Relaxed structures: Hf3TiC2N2

One point defect at a time was put into Hf3TiC2N2: C vacancy (next to 6 Hf); N-on-C antisite (next to 6 Hf). The perfect cell has 32 atoms. Its lattice was held, and the atoms relaxed.

Hf3TiC2N2 (P4/mmm), relaxed in r2SCAN:
{"group": "P4/mmm", "cell": {"a": 4.539, "c": 4.498}, "sites": [["C", "1b", 0, 0, 0.5], ["C", "1d", 0.5, 0.5, 0.5], ["Hf", "1a", 0, 0, 0], ["Hf", "2e", 0, 0.5, 0.5], ["N", "2f", 0, 0.5, 0], ["Ti", "1c", 0.5, 0.5, 0]]}

Hf3TiC2N2 (P4/mmm), relaxed in PBEsol:
{"group": "P4/mmm", "cell": {"a": 4.51, "c": 4.471}, "sites": [["C", "1b", 0, 0, 0.5], ["C", "1d", 0.5, 0.5, 0.5], ["Hf", "1a", 0, 0, 0], ["Hf", "2e", 0, 0.5, 0.5], ["N", "2f", 0, 0.5, 0], ["Ti", "1c", 0.5, 0.5, 0]]}

Hf3TiC2N2 (P4/mmm), relaxed in r2SCAN+SOC:
{"group": "P4/mmm", "cell": {"a": 4.536, "c": 4.495}, "sites": [["C", "1b", 0, 0, 0.5], ["C", "1d", 0.5, 0.5, 0.5], ["Hf", "1a", 0, 0, 0], ["Hf", "2e", 0, 0.5, 0.5], ["N", "2f", 0, 0.5, 0], ["Ti", "1c", 0.5, 0.5, 0]]}

A neutral C vacancy (next to 6 Hf) in Hf3TiC2N2 (P4/mmm), 32-atom cell, relaxed in r2SCAN:
{"group": "I4/mmm", "cell": {"a": 9.078, "c": 8.997}, "sites": [["C", "2a", 0, 0, 0], ["C", "4c", 0, 0.5, 0], ["C", "8h", 0.2484, 0.2484, 0.5], ["Hf", "4d", 0, 0.5, 0.25], ["Hf", "4e", 0, 0, 0.2434], ["Hf", "8i", 0, 0.2497, 0], ["Hf", "8j", 0, 0.2567, 0.5], ["N", "16n", 0, 0.2488, 0.2509], ["Ti", "8f", 0.25, 0.25, 0.25]]}

A neutral C vacancy (next to 6 Hf) in Hf3TiC2N2 (P4/mmm), 32-atom cell, relaxed in PBEsol:
{"group": "I4/mmm", "cell": {"a": 9.019, "c": 8.942}, "sites": [["C", "2a", 0, 0, 0], ["C", "4c", 0, 0.5, 0], ["C", "8h", 0.2484, 0.2484, 0.5], ["Hf", "4d", 0, 0.5, 0.25], ["Hf", "4e", 0, 0, 0.2437], ["Hf", "8i", 0, 0.2497, 0], ["Hf", "8j", 0, 0.2564, 0.5], ["N", "16n", 0, 0.2487, 0.251], ["Ti", "8f", 0.25, 0.25, 0.25]]}

A neutral C vacancy (next to 6 Hf) in Hf3TiC2N2 (P4/mmm), 32-atom cell, relaxed in r2SCAN+SOC:
{"group": "I4/mmm", "cell": {"a": 9.071, "c": 8.991}, "sites": [["C", "2a", 0, 0, 0], ["C", "4c", 0, 0.5, 0], ["C", "8h", 0.2484, 0.2484, 0.5], ["Hf", "4d", 0, 0.5, 0.25], ["Hf", "4e", 0, 0, 0.2435], ["Hf", "8i", 0, 0.2497, 0], ["Hf", "8j", 0, 0.2566, 0.5], ["N", "16n", 0, 0.2488, 0.2509], ["Ti", "8f", 0.25, 0.25, 0.25]]}

A neutral N-on-C antisite (next to 6 Hf) in Hf3TiC2N2 (P4/mmm), 32-atom cell, relaxed in r2SCAN:
{"group": "I4/mmm", "cell": {"a": 9.078, "c": 8.997}, "sites": [["C", "2a", 0, 0, 0], ["C", "4c", 0, 0.5, 0], ["C", "8h", 0.2491, 0.2491, 0.5], ["Hf", "4d", 0, 0.5, 0.25], ["Hf", "4e", 0, 0, 0.2475], ["Hf", "8i", 0, 0.2502, 0], ["Hf", "8j", 0, 0.2517, 0.5], ["N", "2b", 0, 0, 0.5], ["N", "16n", 0, 0.2488, 0.251], ["Ti", "8f", 0.25, 0.25, 0.25]]}

A neutral N-on-C antisite (next to 6 Hf) in Hf3TiC2N2 (P4/mmm), 32-atom cell, relaxed in PBEsol:
{"group": "I4/mmm", "cell": {"a": 9.019, "c": 8.942}, "sites": [["C", "2a", 0, 0, 0], ["C", "4c", 0, 0.5, 0], ["C", "8h", 0.2492, 0.2492, 0.5], ["Hf", "4d", 0, 0.5, 0.25], ["Hf", "4e", 0, 0, 0.2481], ["Hf", "8i", 0, 0.2501, 0], ["Hf", "8j", 0, 0.2513, 0.5], ["N", "2b", 0, 0, 0.5], ["N", "16n", 0, 0.249, 0.2508], ["Ti", "8f", 0.25, 0.25, 0.25]]}

A neutral N-on-C antisite (next to 6 Hf) in Hf3TiC2N2 (P4/mmm), 32-atom cell, relaxed in r2SCAN+SOC:
{"group": "I4/mmm", "cell": {"a": 9.071, "c": 8.991}, "sites": [["C", "2a", 0, 0, 0], ["C", "4c", 0, 0.5, 0], ["C", "8h", 0.2491, 0.2491, 0.5], ["Hf", "4d", 0, 0.5, 0.25], ["Hf", "4e", 0, 0, 0.2475], ["Hf", "8i", 0, 0.2502, 0], ["Hf", "8j", 0, 0.2517, 0.5], ["N", "2b", 0, 0, 0.5], ["N", "16n", 0, 0.2488, 0.251], ["Ti", "8f", 0.25, 0.25, 0.25]]}
